Crystal record: Fe4Pt3Cu2 (C2/m)

Fe4Pt3Cu2 was built from Fe4Pt3Pd2 (C2/m) by replacing Pd by Ni, then replacing Ni by Cu.

PBEsol: plane-wave DFT (VASP), gave the structure
PET-OMat-S: machine-learned potential, relaxed for itself
r2SCAN: meta-GGA DFT (VASP), at the PBEsol geometry

Computing times, on virtual CPUs of a shared Intel Xeon server
Method | k-points | One run
PBEsol (VASP) | 9×9×4 | not given
r2SCAN (VASP) | 9×9×4 | not given
PET-OMat-S | n/a | under 1 s on 1 CPU
PBEsol+DMFT (w2dynamics) | 10×10×10 | 15 min on 16 CPUs
One run is the wall time to compute the 9-atom cell from scratch, at fixed geometry with those k-points, plus any analysis of its bands, orbitals and charges, which differs between methods. DMFT's k-points and times are for primitive cells, which can have fewer atoms, and one run covers its bands and all the iterations of its loop.

The density of states is a broadened average over interpolated bands, and can be 20% or more from the value at the Fermi level itself. Bulk Fe4Pt3Cu2 was computed with parallel spins. At its relaxed geometry under PBEsol, one antiparallel start ends about 105 meV per magnetic atom higher, and no other order was tried.

data_Fe4Pt3Cu2
_symmetry_space_group_name_H-M 'C2/m'
_symmetry_Int_Tables_number 12
_cell_length_a 8.458
_cell_length_b 3.697
_cell_length_c 7.834
_cell_angle_alpha 90
_cell_angle_beta 110.27
_cell_angle_gamma 90
loop_
_atom_site_label
_atom_site_fract_x
_atom_site_fract_y
_atom_site_fract_z
Fe1 0.0021 0 0.3329
Fe2 0.3312 0 0.1085
Cu1 0.6652 0 0.2165
Pt1 0 0 0
Pt2 0.3322 0 0.435

At 0 K, PET-OMat-S finds no imaginary vibration in a supercell of 72 atoms.

Property | PBEsol | PET-OMat-S | r2SCAN
Formation energy (eV/atom) | −0.082 | −0.109 | n/a
Spin moment per atom (μB) | 1.35 | n/a | 1.46
Volume per atom (Å³) | 12.77 | 13.33 | n/a
Bulk modulus (GPa) | n/a | 154 | n/a
Density of states within 0.4 eV of E_F (states/eV per atom) | 0.78 | n/a | 0.60

It has no band gap in PBEsol, and the states at the Fermi level are mainly Fe d and Pt d. Dynamical mean-field theory (PBEsol+DMFT in w2dynamics; U = 6.6 eV and J = 0.82 eV on Fe d) describes the paramagnet at 600 K. Such results depend on U and J. The paramagnet is a bad metal, in which d electrons of Fe scatter too strongly to form quasiparticles, so it has no mass enhancement. It has unscreened d moments of up to 2.5 μB.